Relaxed structures: Mg2Hg3S5

In Mg2Hg3S5, every S atom was replaced by Se or Te. Each began in the structure of Mg2Hg3S5, and the atoms and the lattice relaxed within its symmetry.

Mg2Hg3S5 (I-4m2), relaxed in r2SCAN (VASP):
{"group": "I-4m2", "cell": {"a": 4.138, "c": 28.771}, "sites": [["Hg", "2a", 0, 0, 0], ["Hg", "4e", 0, 0, 0.1973], ["Mg", "4e", 0, 0, 0.4014], ["S", "2d", 0, 0.5, 0.75], ["S", "4f", 0, 0.5, 0.1444], ["S", "4f", 0, 0.5, 0.5529]]}

Mg2Hg3S5 (I-4m2), relaxed in r2SCAN+rVV10 (VASP):
{"group": "I-4m2", "cell": {"a": 4.124, "c": 28.619}, "sites": [["Hg", "2a", 0, 0, 0], ["Hg", "4e", 0, 0, 0.1973], ["Mg", "4e", 0, 0, 0.4013], ["S", "2d", 0, 0.5, 0.75], ["S", "4f", 0, 0.5, 0.1444], ["S", "4f", 0, 0.5, 0.553]]}

Mg2Hg3S5 (I-4m2), relaxed in WC (SIESTA):
{"group": "I-4m2", "cell": {"a": 4.197, "c": 27.187}, "sites": [["Hg", "2a", 0, 0, 0], ["Hg", "4e", 0, 0, 0.1969], ["Mg", "4e", 0, 0, 0.4011], ["S", "2d", 0, 0.5, 0.75], ["S", "4f", 0, 0.5, 0.1454], ["S", "4f", 0, 0.5, 0.5522]]}

Mg2Hg3Se5 (I-4m2), relaxed in PBEsol (VASP):
{"group": "I-4m2", "cell": {"a": 4.317, "c": 29.857}, "sites": [["Hg", "2b", 0, 0, 0.5], ["Hg", "4e", 0, 0, 0.3019], ["Mg", "4e", 0, 0, 0.099], ["Se", "2c", 0, 0.5, 0.25], ["Se", "4f", 0, 0.5, 0.052], ["Se", "4f", 0, 0.5, 0.646]]}

Mg2Hg3Se5 (I-4m2), relaxed in WC (SIESTA):
{"group": "I-4m2", "cell": {"a": 4.35, "c": 29.06}, "sites": [["Hg", "2b", 0, 0, 0.5], ["Hg", "4e", 0, 0, 0.3024], ["Mg", "4e", 0, 0, 0.0991], ["Se", "2c", 0, 0.5, 0.25], ["Se", "4f", 0, 0.5, 0.0516], ["Se", "4f", 0, 0.5, 0.6465]]}

Mg2Hg3Te5 (I-4m2), relaxed in r2SCAN+rVV10 (VASP):
{"group": "I-4m2", "cell": {"a": 4.622, "c": 32.117}, "sites": [["Hg", "2a", 0, 0, 0], ["Hg", "4e", 0, 0, 0.1992], ["Mg", "4e", 0, 0, 0.4004], ["Te", "2d", 0, 0.5, 0.75], ["Te", "4f", 0, 0.5, 0.1478], ["Te", "4f", 0, 0.5, 0.5513]]}

Mg2Hg3Te5 (I-4m2), relaxed in WC (SIESTA):
{"group": "I-4m2", "cell": {"a": 4.579, "c": 32.156}, "sites": [["Hg", "2a", 0, 0, 0], ["Hg", "4e", 0, 0, 0.1996], ["Mg", "4e", 0, 0, 0.4001], ["Te", "2d", 0, 0.5, 0.75], ["Te", "4f", 0, 0.5, 0.1495], ["Te", "4f", 0, 0.5, 0.5504]]}

Mg2Hg3Se5 (I-4m2), held on the lattice of Mg2Hg3S5, relaxed in r2SCAN (VASP):
{"group": "I-4m2", "cell": {"a": 4.138, "c": 28.77}, "sites": [["Hg", "2b", 0, 0, 0.5], ["Hg", "4e", 0, 0, 0.3028], ["Mg", "4e", 0, 0, 0.0986], ["Se", "2c", 0, 0.5, 0.25], ["Se", "4f", 0, 0.5, 0.053], ["Se", "4f", 0, 0.5, 0.6442]]}

Mg2Hg3Se5 (I-4m2), held on the lattice of Mg2Hg3S5, relaxed in PBEsol (VASP):
{"group": "I-4m2", "cell": {"a": 4.125, "c": 28.474}, "sites": [["Hg", "2a", 0, 0, 0], ["Hg", "4e", 0, 0, 0.1974], ["Mg", "4e", 0, 0, 0.4013], ["Se", "2d", 0, 0.5, 0.75], ["Se", "4f", 0, 0.5, 0.1447], ["Se", "4f", 0, 0.5, 0.5527]]}

Mg2Hg3Se5 (I-4m2), held on the lattice of Mg2Hg3S5, relaxed in WC (SIESTA):
{"group": "I-4m2", "cell": {"a": 4.195, "c": 27.223}, "sites": [["Hg", "2a", 0, 0, 0], ["Hg", "4e", 0, 0, 0.1962], ["Mg", "4e", 0, 0, 0.4015], ["Se", "2d", 0, 0.5, 0.75], ["Se", "4f", 0, 0.5, 0.1439], ["Se", "4f", 0, 0.5, 0.5529]]}
